Relaxed structures: Ta3NbFe4Co4Ga4

Biaxial strain was applied to Ta3NbFe4Co4Ga4 in the (111) plane. Positive strain is tensile. The atoms and the rest of the lattice relaxed, so that the only stress is the imposed one.

Ta3NbFe4Co4Ga4 (P-43m), -3% biaxial strain in the (111) plane, spin-polarized, relaxed in PBEsol (VASP):
{"group": "R3m", "cell": {"a": 8.039, "c": 10.422}, "sites": [["Co", "3a", 0, 0, 0.2489], ["Co", "9b", 0.0002, 0.5001, 0.248], ["Fe", "3a", 0, 0, 0.7512], ["Fe", "9b", 0.0005, 0.5002, 0.7513], ["Ga", "3a", 0, 0, 0.5002], ["Ga", "9b", 0, 0.5, 0.5003], ["Nb", "3a", 0, 0, 0.0003], ["Ta", "9b", 0.1667, 0.3334, 0.3335]]}

Ta3NbFe4Co4Ga4 (P-43m), -1.5% biaxial strain in the (111) plane, spin-polarized, relaxed in PBEsol (VASP):
{"group": "R3m", "cell": {"a": 8.163, "c": 10.274}, "sites": [["Co", "3a", 0, 0, 0.7498], ["Co", "9b", 0.0003, 0.5002, 0.7491], ["Fe", "3a", 0, 0, 0.2505], ["Fe", "9b", 0.0003, 0.5002, 0.2505], ["Ga", "3a", 0, 0, 0.0001], ["Ga", "9b", 0, 0.5, 0.0002], ["Nb", "3a", 0, 0, 0.5002], ["Ta", "9b", 0.1667, 0.3334, 0.8334]]}

Ta3NbFe4Co4Ga4 (P-43m), +1.5% biaxial strain in the (111) plane, spin-polarized, relaxed in PBEsol (VASP):
{"group": "R3m", "cell": {"a": 8.412, "c": 10.042}, "sites": [["Co", "3a", 0, 0, 0.2492], ["Co", "9b", 0.1671, 0.3342, 0.5829], ["Fe", "3a", 0, 0, 0.75], ["Fe", "9b", 0, 0.5, 0.7504], ["Ga", "3a", 0, 0, 0.0001], ["Ga", "9b", 0, 0.5, 0.0001], ["Nb", "3a", 0, 0, 0.5002], ["Ta", "9b", 0.1667, 0.3334, 0.8334]]}

Ta3NbFe4Co4Ga4 (P-43m), +3% biaxial strain in the (111) plane, spin-polarized, relaxed in PBEsol (VASP):
{"group": "R3m", "cell": {"a": 8.536, "c": 9.948}, "sites": [["Co", "3a", 0, 0, 0.2489], ["Co", "9b", 0.1672, 0.3345, 0.5823], ["Fe", "3a", 0, 0, 0.7501], ["Fe", "9b", 0.0003, 0.5001, 0.7507], ["Ga", "3a", 0, 0, 0.0002], ["Ga", "9b", 0.0001, 0.5, 0.0002], ["Nb", "3a", 0, 0, 0.5004], ["Ta", "9b", 0.1667, 0.3334, 0.8335]]}

Ta3NbFe4Co4Ga4 (P-43m), +3% biaxial strain in the (111) plane, other dimensions held, spin-polarized, relaxed in PBEsol (VASP):
{"group": "R3m", "cell": {"a": 8.536, "c": 10.15}, "sites": [["Co", "3a", 0, 0, 0.249], ["Co", "9b", 0.1672, 0.3344, 0.5828], ["Fe", "3a", 0, 0, 0.7501], ["Fe", "9b", 0.0002, 0.5001, 0.7504], ["Ga", "3a", 0, 0, 0.0001], ["Ga", "9b", 0, 0.5, 0.0002], ["Nb", "3a", 0, 0, 0.5003], ["Ta", "9b", 0.1667, 0.3334, 0.8334]]}
